CrTa2CN2 (I4/mmm)

This crystal was modelled from CrNb2CN2 (I4/mmm; itself made from NbN by substitution) by replacing Nb by Ta.

How was it computed?
We optimised the atoms and lattice with plane-wave PBEsol in our DFT code, keeping the symmetry. For comparison we relaxed it with the hybrid HSE06 (our DFT code) and the machine-learned potential PET-OMat-S.

Computing times, on virtual CPUs of a shared AMD EPYC server
Method | k-points | One run
PBEsol (our DFT code) | 12×12×12 | 49 s on 1 CPU
v2-sregTM (VASP) | 12×12×12 | not given
r2SCAN (VASP) | 12×12×12 | not given
HISS (our DFT code) | 7×7×7 | 46 s on 4 CPUs
HSE06 (our DFT code) | 10×10×10 | 46 s on 12 CPUs
HSE06 (VASP) | 7×7×7 | not given
PET-OMat-S | n/a | under 1 s on 1 CPU
PBEsol+DMFT (w2dynamics) | 16×16×16 | not given
One run is the wall time to compute the 6-atom cell from scratch, at fixed geometry with those k-points, plus any analysis of its bands, orbitals and charges, which differs between methods. DMFT's k-points and times are for primitive cells, which can have fewer atoms, and one run covers its bands and all the iterations of its loop.

A machine-learned potential finds that this structure, once disturbed, distorts and gains at least 37 meV per atom. The formation energy's elemental references include diamond-cubic C. HSE06 tends to make a metal's bands too wide and its moments too large, so a GGA is often nearer to measurement. Bulk CrTa2CN2 was computed with parallel spins. At its relaxed geometry under PBEsol, the lower of two antiparallel starts ends within 15 meV per magnetic atom, so the true order is left open.

Where are the atoms?
The crystal is tetragonal (I4/mmm). Its primitive cell in extended XYZ format, in Å:
6
Lattice="0 -3.0294 0 -3.0294 0 0 1.5147 -1.5147 -6.6686" pbc="T T T"
C 0 0 0
N 0 -3.029 -4.451
N -1.515 -1.515 -2.217
Cr -1.515 -1.515 0
Ta 0 -3.029 -2.002
Ta -1.515 -1.515 -4.666

What is known of its stability?
At 0 K, PBEsol finds no imaginary vibration at the zone centre, though PET-OMat-S finds it unstable, with imaginary vibration at the zone centre (down to 244i cm⁻¹).

What does the calculation predict?
Method | Formation energy (eV/atom) | Spin moment per atom (μB) | Volume per atom (Å³) | Bulk modulus (GPa)
PBEsol | −0.741 | 0.29 | 10.20 | 280
HSE06 | n/a | 0.49 | n/a | n/a
PET-OMat-S | −0.642 | n/a | 10.52 | 249

It has no band gap in PBEsol, and the states at the Fermi level are mainly Cr d and Ta d. It has none in HSE06 either. Dynamical mean-field theory (PBEsol+DMFT in w2dynamics; U = 5.7 eV and J = 0.7 eV on Cr d; a static U of 6 eV on N p) describes the paramagnet at 600 K. Such results depend on U and J, and some true Mott insulators stay metals. The paramagnet is a bad metal, in which d electrons of Cr scatter too strongly to form quasiparticles, so it has no mass enhancement. It has unscreened d moments of up to 1.4 μB.